Crystal record: Ni5In2Pb (I4/mmm)

This crystal was derived from Ag5In2Sn (I4/mmm) by replacing Ag by Ni, then replacing Sn by Pb.

Method
Structure relaxed by r2SCAN in the program VASP. Also run on that structure: RPA@r2SCAN (VASP). Relaxed separately: PBEsol (VASP).

Computing times, on virtual CPUs of a shared Intel Xeon server
Method | k-points | One run
r2SCAN (VASP) | 8×8×8 | not given
r2SCAN (GPAW) | 8×8×8 | 4.3 min on 8 CPUs
PBEsol (VASP) | 8×8×8 | not given
TASK (VASP) | 8×8×8 | not given
SCAN (VASP) | 8×8×8 | not given
RPA@r2SCAN (VASP) | n/a | not given
PBEsol+DMFT (w2dynamics) | 10×10×10 | not given
One run is the wall time to compute the 8-atom cell from scratch, at fixed geometry with those k-points, plus any analysis of its bands, orbitals and charges, which differs between methods. The RPA's time for a cell covers about twenty starts of its program, on the primitive cell and several k-meshes, which count as one run. DMFT's k-points and times are for primitive cells, which can have fewer atoms, and one run covers its bands and all the iterations of its loop.

A machine-learned potential finds that this structure, once disturbed, distorts and gains at least 34 meV per atom. The properties listed below are for a state with no moment on Ni. The RPA's numerical error is about 5 meV per atom in a crystal with a clear gap and 15 in one without, or at times three times that, so it doesn't resolve smaller differences. Its formation energies count from magnetic elements whose own energies can be 0.1 to 0.2 eV per atom off. The density of states is a broadened average over interpolated bands, and can be 20% or more from the value at the Fermi level itself.

Structure
The crystal is tetragonal (I4/mmm). Its primitive cell in POSCAR format:
Ni5In2Pb
1.0
-3.1449 3.1449 2.9133
3.1449 -3.1449 2.9133
3.1449 3.1449 -2.9133
Ni In Pb
5 2 1
Direct
0 0 0
0.5 0.5 0.5
0.5 0 0
0 0 0.5
0 0.5 0
0.5 0 0.5
0 0.5 0.5
0.5 0.5 0

Stability
At 0 K, the machine-learned potential PET-OMat-S finds it unstable, with imaginary vibration at the zone centre (down to 65i cm⁻¹). In r2SCAN it is unstable against its elements.

Properties
Property | r2SCAN | PBEsol | RPA@r2SCAN
Formation energy (eV/atom) | 0.103 | 0.062 | 0.065
Volume per atom (Å³) | 14.41 | 14.19 | n/a
Bulk modulus (GPa) | n/a | 146 | n/a
Density of states at E_F (states/eV per atom) | 0.60 | 0.63 | n/a

It has no band gap in r2SCAN, and the states at the Fermi level are mainly Ni d. The hybrid HSE06 in the program VASP has no result, as it failed a test of convergence. Dynamical mean-field theory (PBEsol+DMFT in w2dynamics; U = 8.5 eV and J = 0.93 eV on Ni d) describes the paramagnet at 600 K. Such results depend on U and J. The paramagnet is a Fermi liquid. It has a mass enhancement of 1.6 and no large unscreened d moment.